Relaxed structures: Ta2O5

Biaxial strain was applied to Ta2O5 in the (100) plane. Positive strain is tensile. The atoms and the rest of the lattice relaxed, so that the only stress is the imposed one.

Ta2O5 (Cmmm), -2% biaxial strain in the (100) plane, relaxed in PBE (VASP):
{"group": "Cmmm", "cell": {"a": 3.925, "b": 12.885, "c": 3.813}, "sites": [["O", "2a", 0, 0, 0], ["O", "4i", 0, 0.3178, 0], ["O", "4j", 0, 0.1539, 0.5], ["Ta", "4i", 0, 0.1475, 0]]}

Ta2O5 (Cmmm), -1% biaxial strain in the (100) plane, relaxed in PBE (VASP):
{"group": "Cmmm", "cell": {"a": 3.898, "b": 13.017, "c": 3.852}, "sites": [["O", "2a", 0, 0, 0], ["O", "4i", 0, 0.3162, 0], ["O", "4j", 0, 0.1507, 0.5], ["Ta", "4i", 0, 0.1466, 0]]}

Ta2O5 (Cmmm), +1% biaxial strain in the (100) plane, relaxed in PBE (VASP):
{"group": "Cmmm", "cell": {"a": 3.845, "b": 13.28, "c": 3.93}, "sites": [["O", "2a", 0, 0, 0], ["O", "4i", 0, 0.314, 0], ["O", "4j", 0, 0.1466, 0.5], ["Ta", "4i", 0, 0.1447, 0]]}

Ta2O5 (Cmmm), +2% biaxial strain in the (100) plane, relaxed in PBE (VASP):
{"group": "Cmmm", "cell": {"a": 3.819, "b": 13.411, "c": 3.969}, "sites": [["O", "2a", 0, 0, 0], ["O", "4i", 0, 0.3134, 0], ["O", "4j", 0, 0.1451, 0.5], ["Ta", "4i", 0, 0.1437, 0]]}

Ta2O5 (Cmmm), +2% biaxial strain in the (100) plane, other dimensions held, relaxed in PBE (VASP):
{"group": "Cmmm", "cell": {"a": 3.871, "b": 13.411, "c": 3.969}, "sites": [["O", "2a", 0, 0, 0], ["O", "4i", 0, 0.3141, 0], ["O", "4j", 0, 0.146, 0.5], ["Ta", "4i", 0, 0.1443, 0]]}
